Relaxed structures: LuFe4Al8

One point defect at a time was put into LuFe4Al8: Al vacancy (14-fold site); Fe vacancy; Al-on-Fe antisite. The perfect cell has 26 atoms. Its lattice was held, and the atoms relaxed.

LuFe4Al8 (I4/mmm), spin-polarized, relaxed in r2SCAN:
{"group": "I4/mmm", "cell": {"a": 8.658, "c": 4.979}, "sites": [["Al", "8i", 0, 0.3401, 0], ["Al", "8j", 0, 0.22, 0.5], ["Fe", "8f", 0.25, 0.25, 0.25], ["Lu", "2a", 0, 0, 0]]}

LuFe4Al8 (I4/mmm), spin-polarized, relaxed in r2SCAN+rVV10:
{"group": "I4/mmm", "cell": {"a": 8.641, "c": 4.969}, "sites": [["Al", "8i", 0, 0.3401, 0], ["Al", "8j", 0, 0.2198, 0.5], ["Fe", "8f", 0.25, 0.25, 0.25], ["Lu", "2a", 0, 0, 0]]}

A neutral Al vacancy (14-fold site) in LuFe4Al8 (I4/mmm), 26-atom cell, spin-polarized, relaxed in r2SCAN:
25
Lattice="-4.3288 4.3288 2.4895 4.3288 4.3288 2.4895 4.3288 4.3288 -7.4684" pbc="T T T"
Al 2.418 4.315 -4.973
Al 4.283 6.274 -4.98
Fe 6.446 10.768 -3.751
Fe 2.145 6.459 -3.722
Fe 6.475 6.496 -3.737
Al 1.972 8.669 -2.568
Al 1.371 4.329 -2.489
Al 0.001 6.748 -2.49
Al 4.322 7.265 -2.484
Al 4.316 10.053 -2.483
Fe 2.145 2.198 -1.257
Fe 2.162 6.503 -1.24
Al -0.012 2.933 -0.007
Al 2.418 4.343 -0.006
Al -0.007 5.722 -0.006
Al 4.329 6.239 0
Lu 0.008 8.658 0
Al 2.926 8.658 0
Fe 2.146 6.491 1.248
Fe 2.162 10.813 1.24
Fe 2.117 2.219 1.261
Lu -4.171 4.329 2.489
Al 1.451 4.329 2.489
Al -0.046 6.712 2.491
Al 1.972 8.647 2.568

A neutral Al vacancy (14-fold site) in LuFe4Al8 (I4/mmm), 26-atom cell, spin-polarized, relaxed in PBEsol:
25
Lattice="-4.2827 4.2827 2.4784 4.2827 4.2827 2.4784 4.2827 4.2827 -7.4352" pbc="T T T"
Al 4.229 6.214 -4.961
Al 2.404 4.272 -4.949
Fe 2.122 6.378 -3.704
Fe 6.389 6.436 -3.714
Fe 6.363 10.638 -3.73
Al 1.372 4.283 -2.478
Al 0 6.7 -2.478
Al 4.269 7.172 -2.465
Al 1.943 8.581 -2.55
Al 4.259 9.967 -2.465
Fe 2.122 2.188 -1.252
Fe 2.133 6.425 -1.238
Fe 6.416 6.423 -1.24
Al -0.024 2.881 -0.014
Al 2.404 4.293 -0.008
Al -0.013 5.676 -0.013
Al 4.282 6.147 0
Lu 0.005 8.565 0
Al 2.874 8.565 0
Fe 2.106 6.412 1.235
Fe 2.08 2.21 1.252
Lu -4.052 4.283 2.478
Al 1.487 4.283 2.478
Al -0.053 6.634 2.482
Al 1.943 8.55 2.55

A neutral Fe vacancy in LuFe4Al8 (I4/mmm), 26-atom cell, spin-polarized, relaxed in r2SCAN:
25
Lattice="-4.3288 4.3288 2.4895 4.3288 4.3288 2.4895 4.3288 4.3288 -7.4684" pbc="T T T"
Al 2.431 4.35 -4.966
Al 4.368 6.263 -4.994
Al 5.702 8.671 -4.929
Fe 2.164 2.164 -3.734
Fe 2.175 6.53 -3.726
Al 1.382 4.345 -2.48
Lu 4.329 4.329 -2.489
Al 0.018 6.757 -2.482
Al 4.318 7.291 -2.503
Al 1.937 8.697 -2.499
Al 4.348 10.049 -2.448
Fe 2.159 2.168 -1.28
Fe 2.164 6.493 -1.245
Fe 2.17 10.818 -1.21
Lu 0 0 0
Al -0.019 2.937 -0.041
Al 2.392 4.29 0.01
Al 0.011 5.695 0.013
Al 4.311 6.229 -0.007
Al 2.947 8.642 -0.009
Fe -2.164 2.164 1.245
Fe 2.154 6.457 1.237
Al -1.373 4.315 2.439
Al -0.04 6.724 2.504
Al 1.898 8.637 2.476

A neutral Fe vacancy in LuFe4Al8 (I4/mmm), 26-atom cell, spin-polarized, relaxed in PBEsol:
25
Lattice="-4.2827 4.2827 2.4784 4.2827 4.2827 2.4784 4.2827 4.2827 -7.4352" pbc="T T T"
Al 4.325 6.193 -4.961
Al 2.43 4.31 -4.941
Al 5.66 8.583 -4.89
Fe 2.141 2.141 -3.718
Fe 6.433 6.442 -3.681
Fe 2.159 6.461 -3.702
Al 1.379 4.29 -2.475
Lu 4.283 4.283 -2.478
Al 0.018 6.708 -2.469
Al 4.282 7.2 -2.485
Al 1.914 8.618 -2.48
Al 4.307 9.965 -2.42
Fe 2.141 6.424 -1.239
Al -0.025 2.883 -0.058
Lu 0 0 0
Al 2.368 4.23 0.002
Al 0 5.648 0.007
Al 4.265 6.14 -0.01
Al 2.903 8.558 -0.004
Fe -2.141 2.141 1.239
Fe -2.15 6.406 1.203
Fe 2.124 6.387 1.224
Al -1.378 4.265 2.412
Al -0.043 6.655 2.482
Al 1.853 8.538 2.462

A neutral Al-on-Fe antisite in LuFe4Al8 (I4/mmm), 26-atom cell, spin-polarized, relaxed in r2SCAN:
26
Lattice="-4.3288 4.3288 2.4895 4.3288 4.3288 2.4895 4.3288 4.3288 -7.4684" pbc="T T T"
Al 2.437 4.309 -4.978
Al 4.276 6.19 -4.925
Al 5.674 8.728 -4.914
Fe 2.164 2.164 -3.734
Fe 2.155 6.497 -3.722
Al 1.381 4.329 -2.496
Lu 4.329 4.329 -2.489
Al -0.007 6.741 -2.488
Al 4.326 7.284 -2.499
Al 1.893 8.596 -2.437
Al 4.4 10.011 -2.439
Fe 2.158 10.803 -1.266
Fe 2.171 2.183 -1.223
Fe 2.164 6.493 -1.245
Al -0.071 2.975 -0.05
Al 2.436 4.391 -0.052
Lu 0 0 0
Al 0.003 5.703 0.01
Al 4.335 6.245 -0.002
Al 2.948 8.657 0.007
Fe -2.164 2.164 1.245
Al 2.164 2.164 1.245
Fe 2.174 6.489 1.233
Al -1.345 4.258 2.425
Al 0.053 6.796 2.435
Al 1.892 8.677 2.489

A neutral Al-on-Fe antisite in LuFe4Al8 (I4/mmm), 26-atom cell, spin-polarized, relaxed in PBEsol:
26
Lattice="-4.2827 4.2827 2.4784 4.2827 4.2827 2.4784 4.2827 4.2827 -7.4352" pbc="T T T"
Al 2.422 4.262 -4.952
Al 4.224 6.116 -4.894
Al 5.628 8.651 -4.881
Fe 2.141 2.141 -3.718
Fe 2.144 6.427 -3.699
Al 1.373 4.281 -2.491
Lu 4.283 4.283 -2.478
Al -0.008 6.675 -2.472
Al 4.289 7.193 -2.479
Al 1.869 8.5 -2.418
Al 4.372 9.916 -2.414
Fe 2.14 10.702 -1.281
Fe 2.143 2.146 -1.197
Fe 2.141 6.424 -1.239
Al -0.09 2.932 -0.064
Al 2.414 4.348 -0.061
Lu 0 0 0
Al -0.006 5.655 0.001
Al 4.291 6.173 -0.006
Al 2.91 8.567 0.012
Fe -2.141 2.141 1.239
Al 2.141 2.141 1.239
Fe 2.138 6.421 1.22
Al -1.345 4.197 2.403
Al 0.059 6.732 2.416
Al 1.86 8.586 2.473

A neutral Al-on-Fe antisite in LuFe4Al8 (I4/mmm), 26-atom cell, spin-polarized, relaxed in r2SCAN+rVV10:
26
Lattice="-4.3203 4.3203 2.4843 4.3203 4.3203 2.4843 4.3203 4.3203 -7.4529" pbc="T T T"
Al 2.434 4.301 -4.968
Al 4.268 6.176 -4.914
Al 5.663 8.711 -4.904
Fe 2.16 2.16 -3.726
Fe 2.151 6.484 -3.714
Al 1.378 4.321 -2.491
Lu 4.32 4.32 -2.484
Al -0.007 6.731 -2.482
Al 4.317 7.269 -2.493
Al 1.887 8.579 -2.432
Al 4.391 9.992 -2.434
Fe 2.154 10.783 -1.262
Fe 2.167 2.178 -1.222
Fe 2.16 6.48 -1.242
Al -0.071 2.969 -0.05
Al 2.433 4.382 -0.052
Lu 0 0 0
Al 0.003 5.692 0.009
Al 4.327 6.23 -0.002
Al 2.942 8.64 0.007
Fe -2.16 2.16 1.242
Al 2.16 2.16 1.242
Fe 2.169 6.477 1.23
Al -1.343 4.25 2.42
Al 0.053 6.785 2.43
Al 1.886 8.66 2.484
